ZrGeO4 (P21212)

ZrGeO4 was built from SnGeO4 (P21212; itself made from SnO2 by substitution) by replacing Sn by Zr.

Method
PBE: plane-wave DFT (VASP), gave the structure
HSE06@PBE: hybrid DFT (GPAW), at the PBE geometry
SevenNet-0: machine-learned potential, relaxed for itself

Computing times, on virtual CPUs of a shared server
Method | k-points | One run
PBE (VASP) | 6×5×5 | not given
LAK (VASP) | 6×5×5 | not given
HSE06@PBE (GPAW) | 3×3×3 | 2.3 min on 4 CPUs
SevenNet-0 | n/a | under 1 s on 1 CPU
One run is the wall time to compute the 12-atom cell from scratch, at fixed geometry with those k-points, plus any analysis of its bands, orbitals and charges, which differs between methods.

Structure
The crystal is orthorhombic (P21212). Its primitive cell in extended XYZ format, in Å:
12
Lattice="4.7359 0 0 0 5.0797 0 0 0 5.5534" pbc="T T T"
O 1.18 3.452 0.764
O 3.548 4.168 4.789
O 1.188 0.912 4.789
O 3.556 1.628 0.764
O 1.393 0.822 1.878
O 3.761 1.718 3.675
O 0.975 3.362 3.675
O 3.343 4.257 1.878
Ge 2.368 0 0.385
Ge 0 2.54 5.169
Zr 2.368 2.54 2.41
Zr 0 0 3.143

Zr has 6 O at 2.05 to 2.23 Å; Ge has 6 O at 1.88 to 2.05 Å.

Stability
At 0 K, SevenNet-0 finds no imaginary vibration in a supercell of 48 atoms.

Properties
Property | Method and value
Band gap (eV) | PBE gives 2.87, HSE06@PBE gives 4.51
Formation energy (eV/atom) | PBE gives −2.432, SevenNet-0 gives −2.421
Volume per atom (Å³) | PBE gives 11.13, SevenNet-0 gives 11.23
Bulk modulus (GPa) | SevenNet-0 gives 184
Harmonic-mean electron mass (m_e) | PBE gives 0.507
Harmonic-mean hole mass (m_e) | PBE gives 1.73

In PBE the gap is direct; the valence edge is mainly O p; the conduction edge is mainly Ge s and O p. The force field rigid-ion Morse disagrees on the bulk modulus, giving 258 GPa.

Experiment
A sample of this composition has been made, with a cell that fits I41/a (quoted by Shwetha et al., 2014).